Relaxed structures from a DFT study of β-Ga2O3 (C2/m) with Hf on 1.67% of the Ga sites (6.3×10²⁰ cm⁻³); periodic array of neutral dopants, site beside 6 O, at the undoped r2SCAN lattice

They can include metastable forms, forms that only their symmetry keeps from distorting, and reference structures, such as a clean host or a free molecule. Many lattices were held, and may come from another functional.

A doped cell (59 Ga, 1 Hf and 90 O atoms), relaxed in r2SCAN on the undoped crystal's lattice:
150
Lattice="7.5168 7.5993 -5.6385 7.5168 -7.5993 -5.6385 -10.8679 0 -5.6456" pbc="T T T"
Ga 4.862 -0.002 -15.253
O 1.585 0.002 -14.71
O 5.348 -0.005 -13.487
Ga 2.071 -3.04 -12.941
Ga 2.071 0 -12.941
Ga 2.06 3.035 -12.949
O 3.073 -1.52 -12.664
O 9.203 -0.005 -12.667
O 3.07 1.523 -12.659
Ga -1.139 -3.037 -12.333
Ga 4.977 -1.52 -12.329
Ga -1.139 -0.003 -12.333
Ga 11.106 -0.002 -12.327
Ga 4.976 1.509 -12.335
Ga -1.135 3.026 -12.321
O 0.743 -3.04 -11.63
O 6.867 -1.52 -11.631
O 0.743 0 -11.63
O 12.987 -0.001 -11.61
O 6.873 1.511 -11.636
O 0.739 3.035 -11.628
O -1.314 -4.557 -10.933
O 4.811 -3.042 -10.934
O -1.313 -1.52 -10.933
O 10.937 -1.52 -10.934
O 4.811 0.002 -10.934
O -1.314 1.517 -10.933
O 10.937 1.52 -10.93
O 4.825 3.051 -10.926
O -1.33 4.563 -10.934
Ga 0.571 -4.558 -10.236
Ga 6.699 -3.022 -10.235
Ga 0.572 -1.52 -10.243
Ga 12.812 -1.52 -10.209
Ga 6.699 -0.018 -10.235
Ga 0.571 1.518 -10.236
Ga 12.816 1.523 -10.219
Ga 6.711 2.966 -10.245
Ga 0.554 4.554 -10.235
O -3.657 -6.083 -9.906
O 2.479 -4.558 -9.901
O -3.641 -3.039 -9.897
O 8.607 -3.037 -9.906
O 2.477 -1.52 -9.897
O -3.641 0 -9.897
O 8.607 -0.003 -9.906
O 2.479 1.518 -9.901
O -3.657 3.043 -9.906
O 8.615 3.05 -9.894
O 2.461 4.541 -9.909
O -3.654 6.079 -9.929
Ga 3.481 -6.074 -9.618
Ga -2.647 -4.568 -9.629
Ga 3.482 -3.038 -9.621
Ga -2.637 -1.52 -9.62
Ga 9.611 -1.52 -9.615
Ga 3.482 -0.001 -9.621
Ga -2.647 1.528 -9.629
Ga 9.61 1.513 -9.615
Ga 3.481 3.035 -9.618
Ga -2.655 4.562 -9.615
Ga 3.401 6.079 -9.611
O 0.191 -6.075 -9.078
O -5.937 -4.551 -9.083
O 6.336 -4.535 -9.072
O 0.199 -3.037 -9.082
O -5.933 -1.52 -9.089
O 6.327 -1.52 -9.073
O 0.199 -0.003 -9.082
O -5.937 1.511 -9.083
O 6.336 1.495 -9.072
O 0.191 3.035 -9.078
O -5.932 4.557 -9.072
O 0.206 6.079 -9.081
O 6.345 4.483 -9.014
O -2.175 -4.571 -7.852
O -2.175 1.531 -7.852
O 3.973 6.079 -7.862
O 3.964 -6.086 -7.847
O 10.094 -4.557 -7.845
O 3.956 -3.041 -7.848
O -2.18 -1.52 -7.832
O 10.094 -1.52 -7.845
O 3.956 0.001 -7.848
O 10.094 1.517 -7.845
O 3.964 3.046 -7.847
O -2.169 4.565 -7.848
O 10.101 4.554 -7.821
Ga 0.688 -6.084 -7.313
Ga 6.816 -4.545 -7.299
Ga 0.706 -3.049 -7.327
Ga -5.46 -1.52 -7.314
Ga 6.82 -1.52 -7.305
Ga 0.706 0.01 -7.327
Ga -5.457 1.524 -7.31
Ga 6.816 1.505 -7.299
Ga 0.688 3.044 -7.313
Ga 0.677 6.079 -7.307
Ga 6.827 4.527 -7.219
O 7.811 6.079 -7.074
O 7.829 -6.057 -7.006
O 1.69 -4.567 -7.015
O -4.46 -3.042 -7.026
O 7.822 -3.035 -7.015
O 1.678 -1.52 -6.993
O -4.46 0.002 -7.026
O 7.822 -0.005 -7.015
O 1.69 1.527 -7.015
O -4.446 3.037 -7.021
O 7.829 3.017 -7.006
O 1.686 4.564 -7.028
Ga 3.604 -4.565 -6.694
Ga -2.565 -3.063 -6.721
Ga -8.659 -1.52 -6.68
Ga 3.604 -1.52 -6.697
Ga -2.565 0.023 -6.721
Ga -8.652 1.533 -6.682
Ga 3.604 1.526 -6.694
Ga -2.541 3.05 -6.697
Ga 3.59 4.562 -6.689
O 5.488 -4.564 -5.991
O -0.641 -3.057 -6.014
O -6.777 -1.52 -5.989
O 5.491 -1.52 -5.994
O -0.641 0.017 -6.014
O -6.777 1.524 -5.99
O 5.488 1.524 -5.991
O -0.644 3.049 -5.997
O 5.47 4.56 -5.972
O 3.444 -3.045 -5.304
O -2.761 -1.52 -5.283
O -8.847 -0.003 -5.295
O 3.444 0.006 -5.304
O -2.692 1.509 -5.287
O 3.42 3.039 -5.292
Ga 5.329 -3.038 -4.601
Ga -6.963 0.005 -4.597
Ga 5.329 -0.002 -4.601
Ga -0.806 1.593 -4.607
Ga 5.299 3.036 -4.58
Hf -0.8 -1.52 -4.529
O -5.056 0.019 -4.27
O 1.098 1.51 -4.256
O 1.194 -1.52 -4.238
Ga 2.177 -3.077 -3.959
Ga 2.177 0.037 -3.959
Ga 2.093 3.047 -3.977
O -1.172 0.077 -3.376
O 2.584 0.006 -2.183
Ga -0.69 0.033 -1.58
